Relaxed structures: MnZnOTe

Films of MnZnOTe with (11-20) faces were cut to different thicknesses. Each has the bulk's composition, and bare surfaces. Indices refer to the conventional cell of the ordered crystal (P3m1). The in-plane lattice was held at the bulk's, and all atoms relaxed.

The (11-20) surface of MnZnOTe (P3m1), 3.9 Å film, spin-polarized, relaxed in PBE (VASP):
8
Lattice="6.2437 0 0 0 6.7744 0 0 0 14.9557" pbc="T T F"
Te 0.767 3.664 5.823
Mn 3.201 3.672 7.037
O 4.042 1.98 7.484
Zn 5.972 1.974 7.483
O 4.042 5.367 7.472
Zn 5.972 5.362 7.473
Mn 3.201 0.285 7.919
Te 0.767 0.277 9.132

The (11-20) surface of MnZnOTe (P3m1), 5.9 Å film, spin-polarized, relaxed in PBE (VASP):
12
Lattice="6.2437 0 0 0 6.7744 0 0 0 16.9115" pbc="T T F"
Te 0.7 3.174 6.004
Zn 5.869 5.347 6.747
Mn 3.242 3.714 6.962
O 3.968 5.521 6.959
Te 0.846 0.101 8.456
Mn 3.681 0.119 8.456
O 3.904 2.41 8.456
Zn 5.959 2.504 8.456
Mn 3.242 3.714 9.95
O 3.968 5.521 9.952
Zn 5.869 5.347 10.165
Te 0.7 3.174 10.907

The (11-20) surface of MnZnOTe (P3m1), 7.8 Å film, spin-polarized, relaxed in PBE (VASP):
16
Lattice="6.2437 0 0 0 6.7744 0 0 0 18.8672" pbc="T T F"
Te 0.706 3.289 5.749
Zn 5.843 5.209 6.988
Mn 2.955 3.688 7.271
O 3.972 5.37 7.399
Zn 5.94 2.427 8.051
O 3.956 2.316 8.414
Te 0.841 0.108 8.566
Mn 3.752 0.175 8.608
Te 0.841 3.496 10.301
Mn 3.752 3.563 10.259
O 3.956 5.703 10.453
Zn 5.94 5.814 10.816
O 3.972 1.982 11.468
Mn 2.955 0.301 11.596
Zn 5.843 1.822 11.879
Te 0.706 6.676 13.118
